Computed properties of AlAu5P (P4/mmm)

AlAu5P was built from MgPt5P (P4/mmm) by replacing Pt by Au, then replacing Mg by Al.

How was it computed?
We optimised the atoms and lattice with plane-wave PBEsol in VASP, keeping the symmetry. For comparison we relaxed it with the machine-learned potential PET-OMat-S and r2SCAN (VASP).

Computing times, on virtual CPUs of a shared AMD EPYC server
Method | k-points | One run
PBEsol (VASP) | 8×8×5 | 50 s on 1 CPU
r2SCAN (VASP) | 8×8×5 | 3.9 min on 1 CPU
OFR2 (VASP) | 8×8×5 | 1.8 min on 1 CPU
PET-OMat-S | n/a | under 1 s on 1 CPU
One run is the wall time to compute the 7-atom cell from scratch, at fixed geometry with those k-points, plus any analysis of its bands, orbitals and charges, which differs between methods.

A machine-learned potential finds that this structure, once disturbed, distorts and gains at least 19 meV per atom. PBEsol: This metal's shear constants change too much with the k-mesh or smearing to give. The formation energy's elemental references include orthorhombic P. The density of states is a broadened average over interpolated bands, and can be 20% or more from the value at the Fermi level itself.

Where are the atoms?
{"space_group": "P4/mmm (No. 123)", "abc_angstrom": [4.125, 4.125, 7.049], "angles": [90, 90, 90], "sites": [["Al", "1a", 0, 0, 0], ["P", "1d", 0.5, 0.5, 0.5], ["Au", "1c", 0.5, 0.5, 0], ["Au", "4i", 0, 0.5, 0.2741]]}

What does the calculation predict?
Property | PBEsol | PET-OMat-S | r2SCAN
Formation energy (eV/atom) | −0.036 | −0.023 | 0.020
Volume per atom (Å³) | 17.14 | 17.98 | 17.58
Bulk modulus (GPa) | 139 | 114 | 127
Density of states at E_F (states/eV per atom) | 0.34 | n/a | 0.33
Highest phonon at Γ (cm⁻¹) | 230 | 207 | 208

It has no band gap in PBEsol.

What is known of its stability?
At 0 K, PBEsol finds no imaginary vibration at the zone centre, though PET-OMat-S finds it unstable, with imaginary vibration in a supercell of 28 atoms (down to 46i cm⁻¹).